Relaxed structures: ZrTaSe4

In ZrTaSe4, every Zr atom was replaced by Ti, Mo or Pt. Each began in the structure of ZrTaSe4, and the atoms and the lattice relaxed within its symmetry.

ZrTaSe4 (C2/m), relaxed in rev-vdW-DF2 (VASP):
{"group": "C2/m", "cell": {"a": 13.854, "b": 3.599, "c": 6.262, "beta": 116.59}, "sites": [["Se", "4i", 0.1314, 0, 0.7888], ["Se", "4i", 0.133, 0.5, 0.3081], ["Ta", "2d", 0, 0.5, 0.5], ["Zr", "2a", 0, 0, 0]]}

TiTaSe4 (C2/m), relaxed in r2SCAN+rVV10 (VASP):
{"group": "C2/m", "cell": {"a": 13.806, "b": 3.52, "c": 6.11, "beta": 116.16}, "sites": [["Se", "4i", 0.1263, 0.5, 0.2905], ["Se", "4i", 0.1285, 0, 0.7976], ["Ta", "2d", 0, 0.5, 0.5], ["Ti", "2a", 0, 0, 0]]}

TiTaSe4 (C2/m), relaxed in rev-vdW-DF2 (VASP):
{"group": "C2/m", "cell": {"a": 13.707, "b": 3.494, "c": 6.061, "beta": 116.16}, "sites": [["Se", "4i", 0.1295, 0.5, 0.293], ["Se", "4i", 0.1318, 0, 0.8017], ["Ta", "2d", 0, 0.5, 0.5], ["Ti", "2a", 0, 0, 0]]}

MoTaSe4 (C2/m), unstable to distortion according to a learned potential, relaxed in r2SCAN+rVV10 (VASP):
{"group": "C2/m", "cell": {"a": 14.019, "b": 3.419, "c": 5.914, "beta": 114.84}, "sites": [["Mo", "2a", 0, 0, 0], ["Se", "4i", 0.1288, 0.5, 0.9648], ["Se", "4i", 0.1303, 0, 0.4621], ["Ta", "2d", 0, 0.5, 0.5]]}

MoTaSe4 (C2/m), unstable to distortion according to a learned potential, relaxed in rev-vdW-DF2 (VASP):
{"group": "C2/m", "cell": {"a": 13.982, "b": 3.395, "c": 5.87, "beta": 114.79}, "sites": [["Mo", "2a", 0, 0, 0], ["Se", "4i", 0.1316, 0.5, 0.2947], ["Se", "4i", 0.1331, 0, 0.8012], ["Ta", "2d", 0, 0.5, 0.5]]}

PtTaSe4 (C2/m), unstable to distortion according to a learned potential, relaxed in r2SCAN+rVV10 (VASP):
{"group": "C2/m", "cell": {"a": 13.5, "b": 3.642, "c": 6.288, "beta": 117.5}, "sites": [["Pt", "2a", 0, 0, 0], ["Se", "4i", 0.122, 0.5, 0.9573], ["Se", "4i", 0.1256, 0, 0.4508], ["Ta", "2d", 0, 0.5, 0.5]]}

PtTaSe4 (C2/m), unstable to distortion according to a learned potential, relaxed in rev-vdW-DF2 (VASP):
{"group": "C2/m", "cell": {"a": 13.348, "b": 3.641, "c": 6.289, "beta": 117.85}, "sites": [["Pt", "2a", 0, 0, 0], ["Se", "4i", 0.126, 0.5, 0.9606], ["Se", "4i", 0.1292, 0, 0.4553], ["Ta", "2d", 0, 0.5, 0.5]]}

MoTaSe4 (C2/m), held on the lattice of ZrTaSe4, relaxed in r2SCAN+rVV10 (VASP):
{"group": "C2/m", "cell": {"a": 13.961, "b": 3.622, "c": 6.307, "beta": 116.52}, "sites": [["Mo", "2a", 0, 0, 0], ["Se", "4i", 0.1237, 0.5, 0.2868], ["Se", "4i", 0.1251, 0, 0.7907], ["Ta", "2d", 0, 0.5, 0.5]]}

MoTaSe4 (C2/m), held on the lattice of ZrTaSe4, relaxed in rev-vdW-DF2 (VASP):
{"group": "C2/m", "cell": {"a": 13.854, "b": 3.599, "c": 6.262, "beta": 116.59}, "sites": [["Mo", "2a", 0, 0, 0], ["Se", "4i", 0.1272, 0.5, 0.2903], ["Se", "4i", 0.1285, 0, 0.7956], ["Ta", "2d", 0, 0.5, 0.5]]}
